Relaxed structures: Si6Ge5Sn

One point defect at a time was put into Si6Ge5Sn: Si vacancy (site 3 of 6); Si vacancy (site 4 of 6). The perfect cell has 24 atoms. Its lattice was held, and the atoms relaxed.

Si6Ge5Sn (P1), relaxed in r2SCAN (VASP):
24
Lattice="-2.3003 -3.9785 6.4931 2.3003 -3.9785 -6.4931 8.025 1.9892 6.4838" pbc="T T T"
Si 3.457 -1.988 -2.385
Si 2.34 -3.978 -1.67
Si 5.673 -1.989 -1.614
Ge 2.301 -3.978 0.757
Ge 5.738 -1.99 0.827
Si 4.56 -3.979 1.585
Si 8.031 -1.989 1.646
Ge 1.177 -5.968 1.684
Ge 1.177 -1.989 1.684
Ge 4.425 -3.979 3.993
Si 8.179 -1.99 3.963
Ge 4.425 0 3.993
Si 1.157 -1.988 4.108
Si 0.04 -3.978 4.823
Sn 6.896 -3.979 4.836
Sn 6.896 0 4.836
Si 3.373 -1.989 4.879
Ge 0 -3.978 7.25
Ge 3.437 -1.99 7.32
Ge 6.862 -3.978 7.42
Ge 6.862 0 7.42
Si 2.26 -3.979 8.078
Si 5.731 -1.989 8.139
Si 5.878 -1.99 10.456

Si6Ge5Sn (P1), relaxed in LDA (CP2K):
24
Lattice="-2.2671 -3.9328 6.4102 2.2671 -3.9328 -6.4102 7.9265 1.9664 6.4072" pbc="T T T"
Si 3.41 -1.965 -2.356
Si 2.307 -3.933 -1.642
Si 5.605 -1.965 -1.591
Ge 2.269 -3.933 0.756
Ge 5.665 -1.966 0.818
Si 4.504 -3.933 1.567
Si 7.93 -1.967 1.626
Ge 1.163 -5.9 1.659
Ge 1.163 -1.967 1.659
Ge 4.379 -3.931 3.947
Si 8.065 -1.967 3.923
Ge 4.379 0.001 3.947
Si 1.143 -1.965 4.054
Si 0.04 -3.933 4.768
Sn 6.809 -3.933 4.782
Si 3.338 -1.965 4.819
Sn 6.809 -0.001 4.782
Ge 0.002 -3.933 7.166
Ge 3.397 -1.966 7.228
Ge 6.783 -3.933 7.326
Ge 6.783 0 7.326
Si 2.237 -3.933 7.977
Si 5.663 -1.967 8.036
Si 5.798 -1.967 10.334

A neutral Si vacancy (site 3 of 6) in Si6Ge5Sn (P1), 24-atom cell, relaxed in r2SCAN (VASP):
23
Lattice="-2.3003 -3.9785 6.4931 2.3003 -3.9785 -6.4931 8.025 1.9892 6.4838" pbc="T T T"
Si 3.433 -1.992 -2.384
Si 2.256 -3.914 -1.607
Si 5.738 -2.031 -1.633
Ge 2.255 -3.951 0.807
Ge 5.727 -1.988 0.799
Si 4.554 -3.968 1.585
Ge 1.137 -5.963 1.688
Ge 1.126 -1.958 1.709
Si 7.998 -1.989 1.682
Ge 4.43 -3.958 4.002
Ge 4.545 -0.055 3.997
Si 1.075 -1.927 4.127
Sn 7.164 -0.415 4.715
Si 0.028 -3.96 4.831
Sn 7.008 -3.734 4.769
Si 3.345 -1.962 4.876
Ge -0.017 -3.968 7.267
Ge 3.425 -1.985 7.322
Ge 6.815 -3.977 7.409
Ge 6.834 0.006 7.369
Si 2.256 -3.984 8.074
Si 5.727 -1.974 8.165
Si 5.836 -2.02 10.497

A neutral Si vacancy (site 3 of 6) in Si6Ge5Sn (P1), 24-atom cell, relaxed in PBE (GPAW):
23
Lattice="-2.3254 -4.0237 6.5636 2.3254 -4.0237 -6.5636 8.11 2.0118 6.5533" pbc="T T T"
Si 3.471 -2.019 -2.408
Si 2.288 -3.973 -1.636
Si 5.795 -2.051 -1.642
Ge 2.278 -3.999 0.81
Ge 5.795 -2.007 0.822
Si 4.603 -4.011 1.602
Ge 1.144 -6.033 1.705
Ge 1.131 -1.984 1.724
Si 8.079 -2.01 1.77
Ge 4.48 -4 4.048
Ge 4.588 -0.05 4.042
Si 1.093 -1.96 4.17
Sn 7.106 -3.764 4.8
Sn 7.238 -0.408 4.751
Si 0.028 -4.011 4.872
Si 3.378 -1.983 4.932
Ge -0.02 -4.016 7.338
Ge 3.461 -2.007 7.406
Ge 6.893 0.018 7.442
Ge 6.875 -4.032 7.477
Si 2.275 -4.028 8.161
Si 5.793 -1.997 8.25
Si 5.903 -2.042 10.601

A neutral Si vacancy (site 3 of 6) in Si6Ge5Sn (P1), 24-atom cell, relaxed in LDA (CP2K):
23
Lattice="-2.2671 -3.9328 6.4102 2.2671 -3.9328 -6.4102 7.9265 1.9664 6.4072" pbc="T T T"
Si 3.392 -1.97 -2.354
Si 2.157 -3.852 -1.606
Si 5.683 -2.016 -1.598
Ge 2.218 -3.899 0.79
Ge 5.667 -1.963 0.807
Si 4.493 -3.919 1.563
Ge 1.124 -5.887 1.661
Si 7.904 -1.968 1.731
Ge 1.107 -1.935 1.682
Ge 4.37 -3.909 3.955
Ge 4.515 -0.062 3.954
Si 1.047 -1.886 4.071
Sn 7.117 -0.446 4.639
Sn 6.918 -3.707 4.709
Si 0.034 -3.909 4.773
Si 3.302 -1.933 4.821
Ge -0.017 -3.92 7.182
Ge 3.388 -1.96 7.236
Ge 6.731 -3.938 7.313
Ge 6.752 0.015 7.261
Si 2.235 -3.937 7.976
Si 5.668 -1.948 8.056
Si 5.761 -2.009 10.37

A neutral Si vacancy (site 4 of 6) in Si6Ge5Sn (P1), 24-atom cell, relaxed in r2SCAN (VASP):
23
Lattice="-2.3003 -3.9785 6.4931 2.3003 -3.9785 -6.4931 8.025 1.9892 6.4838" pbc="T T T"
Si 3.338 -1.993 -2.42
Si 5.642 -2.029 -1.668
Si 2.161 -3.916 -1.646
Ge 2.16 -3.952 0.768
Ge 5.633 -1.989 0.764
Si 4.458 -3.967 1.549
Si 7.905 -1.99 1.644
Ge 1.043 -5.964 1.651
Ge 1.031 -1.959 1.672
Ge 4.336 -3.956 3.966
Ge 4.446 -0.053 3.962
Si 0.98 -1.929 4.089
Sn 6.916 -3.729 4.73
Sn 7.064 -0.411 4.681
Si -0.068 -3.961 4.794
Si 3.25 -1.962 4.84
Ge -0.111 -3.968 7.23
Ge 3.329 -1.985 7.286
Ge 6.739 0.004 7.334
Ge 6.722 -3.977 7.371
Si 2.162 -3.984 8.038
Si 5.631 -1.976 8.128
Si 5.741 -2.019 10.461

A neutral Si vacancy (site 4 of 6) in Si6Ge5Sn (P1), 24-atom cell, relaxed in PBE (GPAW):
23
Lattice="-2.3254 -4.0237 6.5636 2.3254 -4.0237 -6.5636 8.11 2.0118 6.5533" pbc="T T T"
Si 3.375 -2.019 -2.445
Si 2.193 -3.973 -1.672
Si 5.699 -2.051 -1.679
Ge 2.182 -3.999 0.773
Ge 5.699 -2.007 0.785
Si 4.507 -4.011 1.564
Ge 1.048 -6.034 1.668
Ge 1.035 -1.984 1.686
Si 7.982 -2.01 1.734
Ge 4.385 -4.001 4.011
Ge 4.492 -0.05 4.005
Si 0.997 -1.961 4.133
Sn 7.141 -0.407 4.714
Si -0.068 -4.012 4.835
Sn 7.01 -3.762 4.762
Si 3.282 -1.983 4.895
Ge -0.116 -4.016 7.301
Ge 6.778 -4.032 7.439
Ge 3.365 -2.007 7.369
Ge 6.796 0.018 7.405
Si 2.179 -4.028 8.124
Si 5.697 -1.997 8.213
Si 5.807 -2.041 10.564

A neutral Si vacancy (site 4 of 6) in Si6Ge5Sn (P1), 24-atom cell, relaxed in LDA (CP2K):
23
Lattice="-2.2671 -3.9328 6.4102 2.2671 -3.9328 -6.4102 7.9265 1.9664 6.4072" pbc="T T T"
Si 3.298 -1.97 -2.39
Si 2.064 -3.853 -1.643
Si 5.59 -2.016 -1.634
Ge 2.124 -3.899 0.753
Ge 5.574 -1.963 0.771
Si 4.399 -3.918 1.527
Ge 1.03 -5.887 1.625
Ge 1.013 -1.935 1.646
Si 7.81 -1.968 1.697
Ge 4.277 -3.909 3.919
Ge 4.421 -0.062 3.918
Si 0.953 -1.887 4.035
Sn 7.022 -0.444 4.603
Si -0.06 -3.91 4.736
Sn 6.825 -3.706 4.672
Si 3.209 -1.932 4.785
Ge -0.111 -3.921 7.145
Ge 3.294 -1.96 7.2
Ge 6.658 0.015 7.225
Ge 6.637 -3.939 7.277
Si 2.14 -3.938 7.939
Si 5.574 -1.948 8.019
Si 5.667 -2.008 10.334
